Relaxed structures from a DFT study of interstitial Ru in Al2O3 (R-3c)

They can include metastable forms and reference structures, such as a clean host or a free molecule. Learned potentials proposed many of the starting structures, and made any amorphous part.

A periodic cell (Al32O48Ru, charge -1, net moment 1 μB), relaxed in DD-RSH-CAM:
81
Lattice="-4.7595 -8.2436 0 -9.5189 0 0 -4.7595 -2.7479 -8.6638" pbc="T T T"
Al -14.302 -8.241 -8.355
Al -9.561 -8.242 -8.391
Al -11.928 -4.117 -8.446
Al -7.179 -4.174 -8.333
O -8.987 -4.11 -7.776
O -6.088 -5.553 -7.703
O -13.373 -9.609 -7.562
O -8.623 -9.613 -7.571
O -11.194 -8.386 -7.564
O -13.518 -6.775 -7.565
O -8.838 -6.737 -7.627
O -11.036 -5.504 -7.6
O -13.531 -4.224 -7.586
O -11.227 -2.617 -7.571
O -15.954 -8.339 -7.533
O -6.443 -2.674 -7.539
Al -11.903 -6.895 -6.711
Al -7.169 -6.826 -6.729
Al -4.747 -2.752 -6.734
Al -9.583 -2.687 -6.739
Al -9.583 -5.378 -6.502
Al -11.908 -9.598 -6.258
Al -14.237 -5.515 -6.315
Al -16.69 -9.598 -6.233
O -7.663 -5.125 -6.196
O -7.916 -8.164 -5.462
O -10.324 -3.944 -5.455
O -10.263 -9.763 -5.404
O -15.036 -9.715 -5.409
O -12.671 -8.157 -5.42
O -10.554 -6.972 -5.415
O -15.153 -6.866 -5.403
O -12.634 -5.615 -5.401
O -5.388 -4.02 -5.439
O -12.828 -2.738 -5.396
O -8.11 -2.678 -5.418
Al -7.054 -4.028 -4.845
Al -14.243 -8.301 -4.565
Al -11.925 -4.125 -4.562
Al -9.512 -8.253 -4.548
Ru -8.572 -5.69 -4.518
Al -11.898 -6.901 -4.078
Al -9.539 -2.78 -4.055
Al -4.747 -2.751 -4.078
Al -6.777 -6.792 -3.961
O -6.44 -2.915 -3.309
O -11.046 -8.308 -3.244
O -6.174 -8.277 -3.216
O -13.538 -7.006 -3.216
O -11.235 -5.389 -3.204
O -3.828 -4.104 -3.214
O -11.195 -2.856 -3.23
O -8.804 -1.282 -3.248
O -4.044 -1.278 -3.231
O -8.998 -7.048 -3.039
O -6.229 -5.433 -3.006
O -8.751 -4.048 -3.011
Al -7.166 -1.431 -2.431
Al -2.395 -1.365 -2.364
Al -9.62 -5.514 -2.251
Al -4.65 -5.502 -2.315
Al -7.148 -4.185 -1.975
Al -14.271 -8.261 -1.891
Al -9.581 -8.255 -1.873
Al -11.902 -4.103 -1.917
O -12.642 -8.364 -1.062
O -7.87 -8.373 -1.077
O -7.865 -2.646 -1.085
O -3.117 -2.636 -1.072
O -10.444 -1.386 -1.099
O -5.742 -1.408 -1.136
O -10.311 -6.777 -0.976
O -5.465 -6.804 -0.995
O -12.823 -5.487 -1.048
O -8.093 -5.519 -1.034
O -10.301 -4.275 -1.022
O -5.5 -4.232 -1.042
Al -9.515 -2.758 -0.289
Al -4.794 -2.746 -0.336
Al -11.941 -6.875 -0.186
Al -7.159 -6.897 -0.236
